MoSn2 (Fddd)

MoSn2 was derived from CrSn2 (Fddd) by replacing Cr by Mo.

r2SCAN: meta-GGA DFT, gave the structure
HSE06: hybrid DFT, relaxed for itself
PBEsol: plane-wave DFT, relaxed for itself
SevenNet-0: machine-learned potential, relaxed for itself

Computing times, on virtual CPUs of a shared AMD EPYC server
Method | k-points | One run
r2SCAN | 7×7×7 | 2.6 min on 1 CPU
PBEsol | 7×7×7 | 1.8 min on 1 CPU
r2SCAN+rVV10 | 7×7×7 | 59 s on 2 CPUs
HSE06 | 7×7×7 | 1.9 min on 16 CPUs
SevenNet-0 | n/a | under 1 s on 1 CPU
One run is the wall time to compute the 12-atom cell from scratch, at fixed geometry with those k-points, plus any analysis of its bands, orbitals and charges, which differs between methods.

HSE06 tends to make a metal's bands too wide and its moments too large, so a GGA is often nearer to measurement. The density of states is a broadened average over interpolated bands, and can be 20% or more from the value at the Fermi level itself.

The crystal is orthorhombic, Fddd (No. 70, origin choice 1), with a = 5.529 Å, b = 9.602 Å, c = 18.857 Å. Its sites are Mo 16g (0, 0, 0.3733); Sn 16f (0, 0.335, 0), 16g (0, 0, 0.0774).

At 0 K, PBEsol finds no imaginary vibration at the zone centre. In r2SCAN it is unstable against its elements.

Property | r2SCAN | HSE06 | PBEsol | SevenNet-0
Formation energy (eV/atom) | 0.062 | 0.011 | −0.055 | −0.053
Volume per atom (Å³) | 20.86 | 20.52 | 20.39 | 21.46
Bulk modulus (GPa) | n/a | n/a | 130 | 107
Density of states within 0.4 eV of E_F (states/eV per atom) | 0.47 | 0.35 | 0.52 | n/a
Shear modulus (GPa) | n/a | n/a | 72 | 28
Debye temperature from elasticity (K) | n/a | n/a | 341 | 217
Highest phonon at Γ (cm⁻¹) | n/a | n/a | 243 | 195

It has no band gap in r2SCAN, and the states at the Fermi level are mainly Mo d and Sn p. It has none in HSE06 either.